Ti3NbMn4 (Pmmm)

The starting structure is a calculated one from the Alexandria database (agm005981029).

How was it computed?
The geometry is from r2SCAN (VASP, 500 eV cutoff) under symmetry constraints. Values from PBEsol (VASP) and the machine-learned potential PET-OMat-S follow a separate relaxation.

Computing times, on virtual CPUs of a shared Intel Xeon server
Method | k-points | One run
r2SCAN (VASP) | 13×9×5 | not given
r2SCAN (GPAW) | 13×9×5 | 6 min on 8 CPUs
PBEsol (VASP) | 13×9×5 | not given
revTPSS (VASP) | 13×9×5 | not given
v2-sregTM (VASP) | 13×9×5 | not given
PET-OMat-S | n/a | under 1 s on 1 CPU
One run is the wall time to compute the 8-atom cell from scratch, at fixed geometry with those k-points, plus any analysis of its bands, orbitals and charges, which differs between methods.

The properties listed below are for a state with no moment on Mn. The formation energy's elemental references include antiferromagnetic fcc Mn. The density of states is a broadened average over interpolated bands, and can be 20% or more from the value at the Fermi level itself. The k-mesh alone can make changes of about 3% in the density of states, so its trend here is hardly resolved.

Where are the atoms?
data_Ti3NbMn4
_symmetry_space_group_name_H-M 'Pmmm'
_symmetry_Int_Tables_number 47
_cell_length_a 2.987
_cell_length_b 4.227
_cell_length_c 8.436
_cell_angle_alpha 90
_cell_angle_beta 90
_cell_angle_gamma 90
loop_
_atom_site_label
_atom_site_fract_x
_atom_site_fract_y
_atom_site_fract_z
Ti1 0 0 0
Ti2 0 0.5 0.2446
Mn1 0.5 0.5 0
Mn2 0.5 0.5 0.5
Mn3 0.5 0 0.2492
Nb1 0 0 0.5

What is known of its stability?
At 0 K, PET-OMat-S finds no imaginary vibration in a supercell of 64 atoms.

What does the calculation predict?
Method | Formation energy (eV/atom) | Volume per atom (Å³) | Bulk modulus (GPa) | Density of states at E_F (states/eV per atom)
r2SCAN | −0.051 | 13.32 | n/a | 0.95
PBEsol | −0.273 | 12.98 | n/a | 0.91
PET-OMat-S | −0.260 | 13.58 | 172 | n/a

It has no band gap in r2SCAN, and the states at the Fermi level are mainly Mn d.